Orthorhombic Sn2SbTaO6 from first principles

Sn2SbTaO6 was built from Pb2SbNbO6 (Pm; itself made from PbSeO3 by substitution) by replacing Pb by Sn, then replacing Nb by Ta.

Method
VASP relaxed the cell in rev-vdW-DF2, with PBE PAW potentials (O, Sn_d, Sb, Ta_pv), a 520 eV cutoff, Gaussian smearing of 0.02 eV. That geometry also served for the hybrid HSE06 (VASP) and r2SCAN+rVV10 (VASP).

Computing times, on virtual CPUs of a shared server
Method | k-points | One run
rev-vdW-DF2 (VASP) | 6×4×6 | 2 min on 6 CPUs
r2SCAN+rVV10 (VASP) | 6×4×6 | 3.4 min on 4 CPUs
HSE06 (VASP) | 4×2×4 | 6.2 min on 8 CPUs
One run is the wall time to compute the 10-atom cell from scratch, at fixed geometry with those k-points, plus any analysis of its bands, orbitals and charges, which differs between methods.

A machine-learned potential finds that this structure, once disturbed, distorts and gains at least 42 meV per atom. The HSE06 k-mesh misses a band edge, which was reached by a step of 0.18 eV along the rev-vdW-DF2 bands. In rev-vdW-DF2, the valence edge lies off the points of symmetry and was only roughly located, which at times puts the hole mass 10% or more off.

Structure
The crystal is orthorhombic (Amm2). Its primitive cell in POSCAR format:
Sn2SbTaO6
1.0
-3.8317 0 -0.0002
0 -6.3823 0
1.9155 0 6.7642
O Ta Sb Sn
6 1 1 2
Direct
0.0779 0.807 0.1559
0.8633 0.2413 0.7267
0.8633 0.7587 0.7267
0.0779 0.193 0.1559
0.5502 0.5 0.1005
0.4757 0 0.9514
0.9433 0 0.8866
0.1234 0.5 0.2468
0.3822 0.5 0.7643
0.6426 0 0.2852

Properties
Property | Method and value
Band gap (eV) | rev-vdW-DF2 gives 1.24, HSE06 gives 1.94, r2SCAN+rVV10 gives 1.37
Formation energy (eV/atom) | rev-vdW-DF2 gives −1.871
Volume per atom (Å³) | rev-vdW-DF2 gives 16.54
Harmonic-mean electron mass (m_e) | rev-vdW-DF2 gives 0.421, r2SCAN+rVV10 gives 0.389
Harmonic-mean hole mass (m_e) | rev-vdW-DF2 gives 0.66, r2SCAN+rVV10 gives 0.61

In rev-vdW-DF2 the gap is indirect; the valence edge is mainly O p and Sn s.